Relaxed structures: GeS

In GeS, every Ge atom was replaced by Sn or Pb. Each began in the structure of GeS, and the atoms and the lattice relaxed within its symmetry.

GeS (P21/m), relaxed in r2SCAN+rVV10 (VASP):
{"group": "P2_1/m", "cell": {"a": 4.479, "b": 3.634, "c": 5.636, "beta": 110.84}, "sites": [["Ge", "2e", 0.2423, 0.75, 0.3896], ["S", "2e", 0.1341, 0.75, 0.7779]]}

GeS (P21/m), relaxed in rev-vdW-DF2 (VASP):
{"group": "P2_1/m", "cell": {"a": 4.503, "b": 3.636, "c": 5.55, "beta": 110.63}, "sites": [["Ge", "2e", 0.2313, 0.75, 0.3585], ["S", "2e", 0.1492, 0.75, 0.7867]]}

SnS (P21/m), relaxed in r2SCAN+rVV10 (VASP):
{"group": "P2_1/m", "cell": {"a": 4.249, "b": 4.016, "c": 5.977, "beta": 108.23}, "sites": [["S", "2e", 0.1541, 0.75, 0.8014], ["Sn", "2e", 0.288, 0.75, 0.2606]]}

SnS (P21/m), relaxed in rev-vdW-DF2 (VASP):
{"group": "P2_1/m", "cell": {"a": 4.153, "b": 4.077, "c": 5.997, "beta": 107.49}, "sites": [["S", "2e", 0.1574, 0.75, 0.797], ["Sn", "2e", 0.3112, 0.75, 0.2552]]}

SnS (P21/m), relaxed in LDA (GPAW):
{"group": "P2_1/m", "cell": {"a": 4.028, "b": 3.989, "c": 5.857, "beta": 108.35}, "sites": [["S", "2e", 0.155, 0.75, 0.7943], ["Sn", "2e", 0.3334, 0.75, 0.2584]]}

PbS (I4/mmm), relaxed in r2SCAN+rVV10 (VASP):
{"group": "I4/mmm", "cell": {"a": 4.205, "c": 5.942}, "sites": [["Pb", "2b", 0, 0, 0.5], ["S", "2a", 0, 0, 0]]}

PbS (started in I4/mmm), relaxed in rev-vdW-DF2 (VASP):
{"group": "Fm-3m", "cell": {"a": 5.961}, "sites": [["Pb", "4b", 0, 0, 0.5], ["S", "4a", 0, 0, 0]]}

PbS (I4/mmm), relaxed in LDA (GPAW):
{"group": "I4/mmm", "cell": {"a": 4.129, "c": 5.833}, "sites": [["Pb", "2b", 0, 0, 0.5], ["S", "2a", 0, 0, 0]]}

PbS (I4/mmm), relaxed in vdW-DF3-opt1 (Quantum ESPRESSO):
{"group": "I4/mmm", "cell": {"a": 4.198, "c": 5.931}, "sites": [["Pb", "2b", 0, 0, 0.5], ["S", "2a", 0, 0, 0]]}
